Au2PtIn (I4/mmm)

This crystal was built from Rh2PtIn (I4/mmm) by replacing Rh by Au.

We optimised the atoms and lattice with plane-wave r2SCAN in our DFT code, keeping the symmetry. For comparison we relaxed it with PBEsol (our DFT code).

Computing times, on virtual CPUs of a shared AMD EPYC server
Method | k-points | One run
r2SCAN (our DFT code) | 13×13×13 | 56 s on 1 CPU
PBEsol (our DFT code) | 13×13×13 | 36 s on 1 CPU
SCAN (VASP) | 13×13×13 | not given
HSE06 (our DFT code) | 11×11×11 | 25 s on 12 CPUs
HISS+SOC (our DFT code) | 11×11×11 | 2.1 min on 16 CPUs
One run is the wall time to compute the 4-atom cell from scratch, at fixed geometry with those k-points, plus any analysis of its bands, orbitals and charges, which differs between methods.

The plasma energy is the unscreened one, from the bands' slopes on the Fermi surface, which was sampled on a fine grid of its own, and not on the k-mesh. It is not the plasmon's energy, which is shifted by transitions between bands. Among metals that have been measured, Drude fits to optical data mostly come within 10% of such values for simple and noble metals. They are up to about 40% lower for transition metals and their compounds, and lower still for strongly correlated ones. The mean over directions is a root mean square. Spin-orbit coupling can matter with Au and Pt: in tests on metals with 5d elements, it lowered the plasma energy by 5% typically and 17% at most. The resistivity is only the part that phonons cause in a perfect, ordered crystal, by the Boltzmann equation with harmonic phonons and no thermal expansion. In tests, half of 74 compounds measured 1.1 to 2 times r2SCAN's value, or 1.2 to 2.1 times PBEsol's, in part from their defects. A quarter measured more, carbides often several times as much, and a few about a third less than was computed. Spin-orbit coupling is left out, and can matter with Au or Pt: in tests with Ta, W, Re, Ir and Pt, leaving it out put the resistivity 4 to 36% low. The mean over directions is the inverse of the mean conductivity, and is near a polycrystal's value.

The crystal is tetragonal, I4/mmm (No. 139), with a = 3.988 Å, c = 8.865 Å. Its sites are Au 4d (0, 1/2, 1/4); In 2b (0, 0, 1/2); Pt 2a (0, 0, 0).

At 0 K, r2SCAN finds no imaginary vibration in a supercell of 500 atoms.

Formation energy (eV/atom): r2SCAN gives −0.208, PBEsol gives −0.181
Volume per atom (Å³): r2SCAN gives 17.62, PBEsol gives 17.23
Resistivity from phonons at 300 K (mean over directions), in μΩ cm: r2SCAN gives 13.2, PBEsol gives 11.8
Drude plasma energy (mean over directions), in eV: r2SCAN gives 7.33, PBEsol gives 7.01

It has no band gap in r2SCAN. It has none in HSE06 or HISS+SOC either.